Relaxed structures: BiCoO3

Films of BiCoO3 were cut with (001) or (100) faces. Each has the bulk's composition, and bare surfaces. The in-plane lattice was held at the bulk's, and all atoms relaxed.

BiCoO3 (Pnma), relaxed in HSE06:
{"group": "Pnma", "cell": {"a": 5.407, "b": 7.527, "c": 5.292}, "sites": [["Bi", "4c", 0.0501, 0.25, 0.4933], ["Co", "4a", 0, 0, 0], ["O", "4c", 0.0195, 0.75, 0.0759], ["O", "8d", 0.2089, 0.537, 0.7067]]}

BiCoO3 (Pnma), relaxed in r2SCAN:
{"group": "Pnma", "cell": {"a": 5.431, "b": 7.556, "c": 5.311}, "sites": [["Bi", "4c", 0.0508, 0.25, 0.4923], ["Co", "4a", 0, 0, 0], ["O", "4c", 0.0213, 0.75, 0.079], ["O", "8d", 0.2078, 0.539, 0.7053]]}

BiCoO3 (Pnma), relaxed in r2SCAN+rVV10:
{"group": "Pnma", "cell": {"a": 5.404, "b": 7.537, "c": 5.298}, "sites": [["Bi", "4c", 0.0493, 0.25, 0.4926], ["Co", "4a", 0, 0, 0], ["O", "4c", 0.02, 0.75, 0.0781], ["O", "8d", 0.2081, 0.5385, 0.7057]]}

The (001) surface of BiCoO3 (Pnma), 10.6 Å film, relaxed in HSE06:
40
Lattice="5.408 0 0 0 7.5258 0 0 0 23.1033" pbc="T T F"
O 1.079 3.989 6.783
O 1.079 7.3 6.783
Bi 0.09 1.881 7.089
O 2.222 1.881 7.428
Bi 5.222 5.644 7.446
Co 2.532 0.031 7.783
Co 2.532 3.732 7.783
O 2.81 5.644 8.056
O 4.404 0.403 8.573
O 4.404 3.36 8.573
O 1.717 0.194 9.362
O 1.717 3.569 9.362
O 0.091 5.644 9.621
Co 0.049 0.027 10.171
Bi 3.092 1.881 10.228
Co 0.049 3.735 10.171
Bi 2.474 5.644 10.318
O 5.399 1.881 10.653
O 3.855 4.028 11.273
O 3.855 7.261 11.273
O 1.151 4.028 11.83
O 1.151 7.261 11.83
O 2.695 1.881 12.45
Bi 5.178 5.644 12.785
Co 2.753 0.027 12.932
Bi 0.388 1.881 12.875
Co 2.753 3.735 12.932
O 2.795 5.644 13.482
O 4.421 0.194 13.741
O 4.421 3.569 13.741
O 1.7 0.403 14.53
O 1.7 3.36 14.53
O 0.106 5.644 15.047
Co 5.236 0.031 15.32
Co 5.236 3.732 15.32
O 4.926 1.881 15.675
Bi 2.518 5.644 15.657
Bi 2.794 1.881 16.014
O 3.783 3.989 16.32
O 3.783 7.3 16.32

The (001) surface of BiCoO3 (Pnma), 10.6 Å film, relaxed in PBEsol (doubtful: this method may have relaxed the cell to another structure than the given one):
40
Lattice="5.4361 0 0 0 7.5068 0 0 0 23.1033" pbc="T T F"
O 1.179 3.991 6.748
O 1.179 7.269 6.748
O 2.55 1.877 7.311
Bi 5.323 5.63 7.338
Bi 0.352 1.877 7.366
Co 2.622 3.766 7.837
Co 2.622 7.494 7.837
O 2.901 5.63 8.031
O 4.301 0.349 8.674
O 4.301 3.404 8.674
O 1.495 0.451 9.223
O 1.495 3.302 9.223
O 0.132 5.63 9.573
Bi 3.076 1.877 10.178
Co 5.418 3.768 10.169
Co 5.418 7.492 10.169
Bi 2.472 5.63 10.325
O 5.288 1.877 10.716
O 3.838 4.099 11.315
O 3.838 7.161 11.315
O 1.12 4.099 11.788
O 1.12 7.161 11.788
O 2.57 1.877 12.387
Bi 5.19 5.63 12.778
Bi 0.358 1.877 12.925
Co 2.7 3.768 12.934
Co 2.7 7.492 12.934
O 2.851 5.63 13.531
O 4.213 0.451 13.88
O 4.213 3.302 13.88
O 1.583 0.349 14.43
O 1.583 3.404 14.43
O 0.183 5.63 15.072
Co 5.34 3.766 15.266
Co 5.34 7.494 15.266
Bi 3.07 1.877 15.737
O 5.268 1.877 15.793
Bi 2.605 5.63 15.765
O 3.897 3.991 16.355
O 3.897 7.269 16.355

The (001) surface of BiCoO3 (Pnma), 10.6 Å film, relaxed in r2SCAN:
40
Lattice="5.431 0 0 0 7.5568 0 0 0 23.1033" pbc="T T F"
O 1.084 4.003 6.786
O 1.084 7.332 6.786
Bi 0.078 1.889 7.059
O 2.233 1.889 7.418
Bi 5.219 5.668 7.417
Co 2.545 0.033 7.786
Co 2.545 3.746 7.786
O 2.845 5.668 8.06
O 4.413 0.408 8.563
O 4.413 3.371 8.563
O 1.729 0.201 9.373
O 1.729 3.577 9.373
O 0.1 5.668 9.595
Co 0.054 0.031 10.154
Bi 3.117 1.889 10.22
Co 0.054 3.747 10.154
Bi 2.48 5.668 10.329
O 5.412 1.889 10.654
O 3.871 4.057 11.265
O 3.871 7.278 11.265
O 1.156 4.057 11.838
O 1.156 7.278 11.838
O 2.697 1.889 12.45
Bi 5.196 5.668 12.774
Co 2.77 0.031 12.95
Bi 0.402 1.889 12.883
Co 2.77 3.747 12.95
O 2.816 5.668 13.508
O 4.444 0.201 13.73
O 4.444 3.577 13.73
O 1.697 0.408 14.54
O 1.697 3.371 14.54
O 0.13 5.668 15.044
Co 5.261 0.033 15.317
Co 5.261 3.746 15.317
O 4.949 1.889 15.685
Bi 2.503 5.668 15.686
Bi 2.794 1.889 16.044
O 3.8 4.003 16.318
O 3.8 7.332 16.318

The (100) surface of BiCoO3 (Pnma), 10.9 Å film, relaxed in HSE06:
40
Lattice="7.5258 0 0 0 5.292 0 0 0 23.4174" pbc="T T F"
O 3.882 4.283 6.692
O 7.407 4.283 6.692
Bi 1.881 5.277 7.106
O 5.644 2.309 7.562
Co 3.806 2.834 7.74
Co 7.482 2.834 7.74
Bi 5.644 0.065 7.805
O 1.881 3.231 7.786
O 0.376 1.01 8.691
O 3.386 1.01 8.691
O 4.001 3.632 9.344
O 7.287 3.632 9.344
O 5.644 0.357 10.13
Bi 1.881 2.508 10.075
Co 0.023 5.244 10.305
Co 3.74 5.244 10.305
O 1.881 4.827 10.493
Bi 5.644 2.59 10.68
O 0.267 1.522 11.47
O 3.496 1.522 11.47
O 4.03 4.168 11.947
O 7.258 4.168 11.947
Bi 1.881 5.236 12.737
O 5.644 2.181 12.924
Co 3.785 2.598 13.112
Co 7.503 2.598 13.112
O 1.881 3.003 13.288
Bi 5.644 5.154 13.342
O 0.239 0.986 14.073
O 3.524 0.986 14.073
O 4.139 3.656 14.727
O 7.149 3.656 14.727
O 5.644 0.585 15.631
Bi 1.881 2.711 15.613
Co 0.043 0.188 15.677
Co 3.719 0.188 15.677
O 1.881 4.955 15.856
Bi 5.644 2.631 16.312
O 0.119 1.637 16.725
O 3.644 1.637 16.725

The (100) surface of BiCoO3 (Pnma), 10.9 Å film, relaxed in PBEsol:
40
Lattice="7.5068 0 0 0 5.2879 0 0 0 23.4174" pbc="T T F"
O 3.883 4.274 6.682
O 7.378 4.274 6.682
Bi 1.877 0.026 7.091
O 5.63 2.301 7.507
Co 3.826 2.819 7.727
Co 7.435 2.819 7.727
Bi 5.63 0.062 7.769
O 1.877 3.208 7.776
O 0.383 1.032 8.676
O 3.371 1.032 8.676
O 3.978 3.621 9.371
O 7.282 3.621 9.371
Bi 1.877 2.493 10.027
O 5.63 0.373 10.085
Co 0.013 5.228 10.288
Co 3.74 5.228 10.288
O 1.877 4.807 10.498
Bi 5.63 2.604 10.705
O 0.298 1.528 11.479
O 3.455 1.528 11.479
O 4.052 4.172 11.938
O 7.208 4.172 11.938
Bi 1.877 5.248 12.712
O 5.63 2.163 12.919
Co 3.766 2.584 13.129
Co 7.494 2.584 13.129
O 1.877 3.017 13.333
Bi 5.63 5.137 13.39
O 0.224 0.977 14.046
O 3.529 0.977 14.046
O 4.136 3.676 14.742
O 7.124 3.676 14.742
O 5.63 0.564 15.642
Bi 1.877 2.706 15.648
Co 0.072 0.175 15.69
Co 3.681 0.175 15.69
O 1.877 4.945 15.911
Bi 5.63 2.67 16.326
O 0.129 1.63 16.736
O 3.624 1.63 16.736

The (100) surface of BiCoO3 (Pnma), 10.9 Å film, relaxed in r2SCAN:
40
Lattice="7.5568 0 0 0 5.3104 0 0 0 23.4174" pbc="T T F"
O 3.898 4.301 6.679
O 7.437 4.301 6.679
Bi 1.889 0.014 7.087
O 5.668 2.328 7.548
Co 3.828 2.848 7.729
Co 7.507 2.848 7.729
Bi 5.668 0.078 7.773
O 1.889 3.256 7.786
O 0.388 1.013 8.678
O 3.391 1.013 8.678
O 4.02 3.634 9.356
O 7.315 3.634 9.356
O 5.668 0.361 10.097
Bi 1.889 2.505 10.057
Co 0.022 5.25 10.292
Co 3.757 5.25 10.292
O 1.889 4.824 10.499
Bi 5.668 2.598 10.684
O 0.283 1.524 11.469
O 3.496 1.524 11.469
O 4.061 4.179 11.948
O 7.274 4.179 11.948
Bi 1.889 5.253 12.734
O 5.668 2.169 12.919
Co 3.8 2.595 13.126
Co 7.535 2.595 13.126
O 1.889 3.016 13.321
Bi 5.668 5.16 13.36
O 0.242 0.978 14.062
O 3.537 0.978 14.062
O 4.166 3.669 14.739
O 7.169 3.669 14.739
O 5.668 0.601 15.631
Bi 1.889 2.733 15.644
Co 0.049 0.192 15.688
Co 3.729 0.192 15.688
O 1.889 4.983 15.87
Bi 5.668 2.669 16.331
O 0.12 1.646 16.738
O 3.658 1.646 16.738

The (100) surface of BiCoO3 (Pnma), 10.9 Å film, relaxed in r2SCAN+rVV10:
40
Lattice="7.5362 0 0 0 5.2987 0 0 0 23.4174" pbc="T T F"
O 3.888 4.293 6.692
O 7.416 4.293 6.692
Bi 1.884 0.023 7.104
O 5.652 2.317 7.564
Co 3.814 2.837 7.739
Co 7.491 2.837 7.739
Bi 5.652 0.066 7.789
O 1.884 3.251 7.806
O 0.386 1.017 8.688
O 3.382 1.017 8.688
O 4.011 3.628 9.361
O 7.293 3.628 9.361
O 5.652 0.356 10.121
Bi 1.884 2.504 10.072
Co 0.022 5.239 10.3
Co 3.746 5.239 10.3
O 1.884 4.819 10.5
Bi 5.652 2.587 10.679
O 0.275 1.518 11.47
O 3.493 1.518 11.47
O 4.043 4.168 11.948
O 7.261 4.168 11.948
Bi 1.884 5.236 12.739
O 5.652 2.17 12.918
Co 3.79 2.589 13.117
Co 7.514 2.589 13.117
O 1.884 3.005 13.296
Bi 5.652 5.153 13.346
O 0.243 0.978 14.056
O 3.525 0.978 14.056
O 4.154 3.666 14.729
O 7.15 3.666 14.729
O 5.652 0.602 15.612
Bi 1.884 2.715 15.628
Co 0.046 0.188 15.678
Co 3.722 0.188 15.678
O 1.884 4.967 15.853
Bi 5.652 2.673 16.314
O 0.12 1.644 16.725
O 3.648 1.644 16.725
